Relaxed structures: Re2WMoO12

In Re2WMoO12, every W atom was replaced by Cr, Se or Te. Each began in the structure of Re2WMoO12, and the atoms and the lattice relaxed within its symmetry.

Re2WMoO12 (P4mm), relaxed in PBEsol (VASP) (doubtful):
{"group": "P4mm", "cell": {"a": 5.347, "c": 7.569}, "sites": [["Mo", "1b", 0.5, 0.5, 0.4934], ["O", "1a", 0, 0, 0.2533], ["O", "1a", 0, 0, 0.7504], ["O", "1b", 0.5, 0.5, 0.247], ["O", "1b", 0.5, 0.5, 0.7506], ["O", "4d", 0.2485, 0.2485, 0.5002], ["O", "4d", 0.2516, 0.2516, 0], ["Re", "1a", 0, 0, 0.5049], ["Re", "1b", 0.5, 0.5, 0.9944], ["W", "1a", 0, 0, 0.0054]]}

Re2SeMoO12 (P4mm), held on the lattice of Re2WMoO12, relaxed in PBEsol (VASP):
{"group": "P4mm", "cell": {"a": 5.347, "c": 7.569}, "sites": [["Mo", "1b", 0.5, 0.5, 0.4775], ["O", "1a", 0, 0, 0.2529], ["O", "1a", 0, 0, 0.7389], ["O", "1b", 0.5, 0.5, 0.2488], ["O", "1b", 0.5, 0.5, 0.7431], ["O", "4d", 0.2485, 0.2485, 0.4954], ["O", "4d", 0.258, 0.258, 0.0094], ["Re", "1a", 0, 0, 0.5112], ["Re", "1b", 0.5, 0.5, 0.9787], ["Se", "1a", 0, 0, 0.0297]]}
